Relaxed structures: Na3SbAs2Cl2

Hydrostatic pressure was applied to Na3SbAs2Cl2. The atoms and the lattice relaxed at each pressure.

Na3SbAs2Cl2 (Fmm2), at 1.5 GPa, relaxed in PBEsol (VASP):
{"group": "Fmm2", "cell": {"a": 9.057, "b": 11.71, "c": 6.752}, "sites": [["As", "8d", 0.2432, 0, 0.3696], ["Cl", "8c", 0, 0.2407, 0.1159], ["Na", "4a", 0, 0, 0.6421], ["Na", "8b", 0.25, 0.25, 0.3664], ["Sb", "4a", 0, 0, 0.1541]]}

Na3SbAs2Cl2 (Fmm2), at 3 GPa, relaxed in PBEsol (VASP):
{"group": "Fmm2", "cell": {"a": 8.989, "b": 11.512, "c": 6.636}, "sites": [["As", "8d", 0.2458, 0, 0.3733], ["Cl", "8c", 0, 0.2422, 0.1176], ["Na", "4a", 0, 0, 0.6381], ["Na", "8b", 0.25, 0.25, 0.3672], ["Sb", "4a", 0, 0, 0.1457]]}

Na3SbAs2Cl2 (Fmm2), at 4.5 GPa, relaxed in PBEsol (VASP):
{"group": "Fmm2", "cell": {"a": 8.918, "b": 11.354, "c": 6.553}, "sites": [["As", "8d", 0.249, 0, 0.3759], ["Cl", "8c", 0, 0.2436, 0.1224], ["Na", "4a", 0, 0, 0.6292], ["Na", "8b", 0.25, 0.25, 0.3718], ["Sb", "4a", 0, 0, 0.1306]]}

Na3SbAs2Cl2 (Fmm2), at 6 GPa, relaxed in PBEsol (VASP):
{"group": "Fmm2", "cell": {"a": 8.884, "b": 11.222, "c": 6.479}, "sites": [["As", "8d", 0.2497, 0, 0.3769], ["Cl", "8c", 0, 0.2454, 0.1236], ["Na", "4a", 0, 0, 0.6271], ["Na", "8b", 0.25, 0.25, 0.3728], ["Sb", "4a", 0, 0, 0.1264]]}
